Relaxed structures: CsMgCl3

In CsMgCl3, one Cl atom in 18 was replaced by S or Br. All runs used one cell of 30 atoms, in which the atoms and the lattice relaxed.

S substituting for Cl in CsMgCl3 (P63/mmc), 1 in 18, spin-polarized, relaxed in r2SCAN (VASP):
30
Lattice="-7.2891 0.0219 -6.1702 3.6256 6.3234 -6.1702 3.6621 -6.343 -6.1686" pbc="T T T"
Mg -0.01 0 -15.427
Cl -0.003 -1.965 -13.885
Cl -1.709 0.972 -13.886
Cl 1.69 0.987 -13.89
Mg -0.008 0.003 -12.342
Cl -3.632 -4.36 -10.8
Cs 0.017 -4.218 -10.796
Cl -1.698 -0.982 -10.79
Cl 1.701 -0.99 -10.822
Cl 5.582 -1.005 -10.796
Cl -0.014 1.974 -10.818
Cs -3.649 2.119 -10.791
Cs 3.635 2.105 -10.803
Cl -1.968 5.36 -10.795
Mg 0.008 0.008 -9.258
Cl 1.958 -5.361 -7.708
Cs 3.679 -2.178 -7.71
Cs -3.642 -2.101 -7.712
Cl 0.027 -1.97 -7.714
Cl -5.59 0.994 -7.704
Cl -1.693 1.01 -7.71
S 1.744 1.008 -7.712
Cs -0.048 4.278 -7.714
Cl 3.611 4.36 -7.709
Mg 0.009 0.005 -6.166
Mg 3.62 6.316 -6.167
Cl -1.7 -0.978 -4.634
Cl 1.701 -0.998 -4.606
Cl -0.008 1.97 -4.602
Mg -0.002 -0.006 -3.082

S substituting for Cl in CsMgCl3 (P63/mmc), 1 in 18, spin-polarized, relaxed in PBE (VASP):
30
Lattice="-7.4427 0.0368 -6.2679 3.6895 6.4639 -6.2679 3.7499 -6.4949 -6.2639" pbc="T T T"
Mg -0.017 0.002 -15.67
Cl -0.006 -1.972 -14.102
Cl -1.727 0.977 -14.103
Cl 1.691 0.999 -14.113
Mg -0.011 0.007 -12.536
Cl -3.702 -4.488 -10.969
Cs 0.031 -4.309 -10.965
Cl -1.702 -0.984 -10.954
Cl 1.713 -0.99 -10.998
Cl 5.722 -1.023 -10.965
Cl -0.016 1.99 -10.993
Cs -3.736 2.168 -11.001
Cl -2.051 5.507 -10.965
Cs 3.696 2.149 -10.934
Mg 0.013 0.015 -9.404
Cl 2.037 -5.509 -7.829
Cs 3.778 -2.269 -7.831
Cs -3.714 -2.141 -7.833
Cl 0.041 -1.978 -7.837
Cl -5.734 1.006 -7.822
Cl -1.696 1.029 -7.829
S 1.741 1.008 -7.833
Cs -0.079 4.411 -7.836
Cl 3.669 4.485 -7.831
Mg 0.017 0.009 -6.263
Mg 3.681 6.453 -6.264
Cl -1.706 -0.978 -4.712
Cl 1.713 -1.005 -4.674
Cl -0.003 1.983 -4.668
Mg -0.002 -0.008 -3.131

Br substituting for Cl in CsMgCl3 (P63/mmc), 1 in 18, relaxed in r2SCAN (VASP):
30
Lattice="-7.3138 -0.0044 -6.1799 3.6607 6.3318 -6.1799 3.6585 -6.3367 -6.1864" pbc="T T T"
Mg 0.007 -0.004 -15.459
Cl 0.006 -1.973 -13.917
Cl -1.683 0.974 -13.922
Cl 1.709 0.978 -13.913
Mg -0.005 -0.008 -12.376
Cs 3.667 2.104 -10.875
Cl -3.652 -4.375 -10.826
Cs -0.004 -4.232 -10.821
Cl -1.716 -0.997 -10.83
Cl 1.683 -1.003 -10.836
Cl 5.62 -0.985 -10.821
Cl -0.018 1.948 -10.835
Cs -3.653 2.112 -10.76
Cl -1.95 5.349 -10.81
Mg -0.024 -0.02 -9.296
Cl 1.957 -5.352 -7.724
Cs -3.669 -2.124 -7.728
Cs 3.684 -2.144 -7.738
Cl 0.002 -1.96 -7.728
Cl -5.608 0.979 -7.722
Cl -1.692 0.974 -7.727
Br 1.842 1.058 -7.728
Cs -0.01 4.255 -7.718
Cl 3.668 4.38 -7.713
Mg -7.31 -0.004 -6.176
Mg -0.025 -0.019 -6.159
Cl -1.717 -0.996 -4.625
Cl 1.683 -0.998 -4.62
Cl -0.022 1.951 -4.619
Mg -0.005 -0.008 -3.079

Br substituting for Cl in CsMgCl3 (P63/mmc), 1 in 18, relaxed in PBE (VASP):
30
Lattice="-7.4738 -0.0042 -6.2779 3.7405 6.4705 -6.2779 3.7355 -6.47 -6.2805" pbc="T T T"
Mg 0.005 0 -15.701
Cl 0.003 -1.981 -14.137
Cl -1.694 0.983 -14.139
Cl 1.717 0.984 -14.13
Mg -3.735 -6.473 -12.554
Mg -0.008 -0.007 -12.57
Cl -3.734 -4.498 -10.992
Cs -0.007 -4.32 -10.989
Cl -1.728 -1.001 -10.999
Cl 1.688 -1.007 -11.007
Cl 5.768 -0.985 -10.989
Cl -0.022 1.96 -11.005
Cs 3.744 2.152 -11.037
Cl -2.02 5.483 -10.983
Cs -3.736 2.159 -10.938
Mg -0.025 -0.017 -9.443
Cs 3.763 -2.185 -7.857
Cl 2.023 -5.48 -7.84
Cs -3.755 -2.17 -7.848
Cl 0.005 -1.964 -7.849
Cl -5.761 0.987 -7.845
Cl -1.697 0.983 -7.848
Br 1.86 1.072 -7.848
Cs -0.009 4.348 -7.84
Cl 3.746 4.509 -7.836
Mg -0.025 -0.016 -6.254
Cl -1.729 -0.999 -4.698
Cl 1.688 -1.002 -4.692
Cl -0.026 1.962 -4.69
Mg -0.008 -0.006 -3.127
